Relaxed structures: Mn3GeSn2

In Mn3GeSn2, the spins of the Mn atoms were started parallel, alternating in sign from one plane of Mn to the next, or absent. Indices refer to the conventional cell of the ordered crystal (P6/mmm). The atoms, the lattice and the sizes of the moments relaxed in each state.

Mn3GeSn2 (P6/mmm), spins ferromagnetic, relaxed in PBEsol (GPAW):
{"group": "P6/mmm", "cell": {"a": 5.147, "c": 4.454}, "sites": [["Ge", "1a", 0, 0, 0], ["Mn", "3f", 0, 0.5, 0], ["Sn", "2d", "1/3", "2/3", 0.5]]}

Mn3GeSn2 (P6/mmm), spins ferromagnetic, relaxed in TPSS (VASP):
{"group": "P6/mmm", "cell": {"a": 5.18, "c": 4.502}, "sites": [["Ge", "1a", 0, 0, 0], ["Mn", "3f", 0, 0.5, 0], ["Sn", "2d", "1/3", "2/3", 0.5]]}

Mn3GeSn2 (P6/mmm), spins alternating (0001) planes, relaxed in r2SCAN (VASP):
{"group": "P6/mmm", "cell": {"a": 5.213, "c": 4.655}, "sites": [["Ge", "1a", 0, 0, 0], ["Mn", "3f", 0, 0.5, 0], ["Sn", "2d", "1/3", "2/3", 0.5]]}

Mn3GeSn2 (P6/mmm), spins alternating (0001) planes, relaxed in PBEsol (GPAW):
{"group": "P6/mmm", "cell": {"a": 5.138, "c": 4.459}, "sites": [["Ge", "1a", 0, 0, 0], ["Mn", "3f", 0, 0.5, 0], ["Sn", "2d", "1/3", "2/3", 0.5]]}

Mn3GeSn2 (P6/mmm), spins alternating (0001) planes, relaxed in TPSS (VASP):
{"group": "P6/mmm", "cell": {"a": 5.179, "c": 4.498}, "sites": [["Ge", "1a", 0, 0, 0], ["Mn", "3f", 0, 0.5, 0], ["Sn", "2d", "1/3", "2/3", 0.5]]}

Mn3GeSn2 (P6/mmm), no spin, relaxed in r2SCAN (VASP):
{"group": "P6/mmm", "cell": {"a": 5.024, "c": 4.514}, "sites": [["Ge", "1a", 0, 0, 0], ["Mn", "3f", 0, 0.5, 0], ["Sn", "2d", "1/3", "2/3", 0.5]]}

Mn3GeSn2 (P6/mmm), no spin, relaxed in PBEsol (GPAW):
{"group": "P6/mmm", "cell": {"a": 5.013, "c": 4.472}, "sites": [["Ge", "1a", 0, 0, 0], ["Mn", "3f", 0, 0.5, 0], ["Sn", "2d", "1/3", "2/3", 0.5]]}

Mn3GeSn2 (P6/mmm), no spin, relaxed in TPSS (VASP):
{"group": "P6/mmm", "cell": {"a": 5.033, "c": 4.487}, "sites": [["Ge", "1a", 0, 0, 0], ["Mn", "3f", 0, 0.5, 0], ["Sn", "2d", "1/3", "2/3", 0.5]]}
